Trigonal Sn3HfS3Se5 from first principles

This crystal was derived from Sn3PtS3Se5 (P3m1; itself made from SnSe2 by substitution) by replacing Pt by Hf.

r2SCAN+rVV10: meta-GGA DFT (VASP), gave the structure
HSE06: hybrid DFT (VASP), at the r2SCAN+rVV10 geometry
rev-vdW-DF2: plane-wave DFT (VASP), relaxed for itself

Computing times, on virtual CPUs of a shared Intel Xeon server
Method | k-points | One run
r2SCAN+rVV10 (VASP) | 9×9×1 | 3.5 min on 4 CPUs
rev-vdW-DF2 (VASP) | 9×9×1 | 2.2 min on 4 CPUs
MS2 (VASP) | 9×9×1 | 17 min on 1 CPU
v2-sregTM (VASP) | 9×9×1 | 4.2 min on 1 CPU
HSE06 (VASP) | 8×8×1 | 12 min on 16 CPUs
HSEsol (VASP) | 5×5×1 | 6.2 min on 16 CPUs
One run is the wall time to compute the 12-atom cell from scratch, at fixed geometry with those k-points, plus any analysis of its bands, orbitals and charges, which differs between methods. HSE06 (VASP) takes its exact exchange from every second k-point along each axis.

The formation energy's elemental references include the S8 molecule.

data_Sn3HfS3Se5
_symmetry_space_group_name_H-M 'P3m1'
_symmetry_Int_Tables_number 156
_cell_length_a 3.751
_cell_length_b 3.751
_cell_length_c 24.521
_cell_angle_alpha 90
_cell_angle_beta 90
_cell_angle_gamma 120
loop_
_atom_site_label
_atom_site_fract_x
_atom_site_fract_y
_atom_site_fract_z
S1 0.6667 0.3333 0.1929
S2 0.6667 0.3333 0.6838
S3 0.3333 0.6667 0.5639
Se1 0.3333 0.6667 0.0666
Se2 0.6667 0.3333 0.44
Se3 0.3333 0.6667 0.3124
Se4 0.6667 0.3333 0.9359
Se5 0.3333 0.6667 0.8077
Sn1 0 0 0.0012
Sn2 0 0 0.5051
Sn3 0 0 0.7425
Hf1 0 0 0.2481

Property | r2SCAN+rVV10 | HSE06 | rev-vdW-DF2
Band gap (eV) | 0.96 | 1.39 | 0.53
Formation energy (eV/atom) | −0.783 | n/a | −0.670
Volume per atom (Å³) | 24.90 | n/a | 24.79
Harmonic-mean electron mass (m_e) | 0.519 | n/a | n/a
Harmonic-mean hole mass (m_e) | 0.63 | n/a | 0.69

In r2SCAN+rVV10 the gap is indirect; the valence edge is mainly Se p; the conduction edge is mainly Sn s and Se p.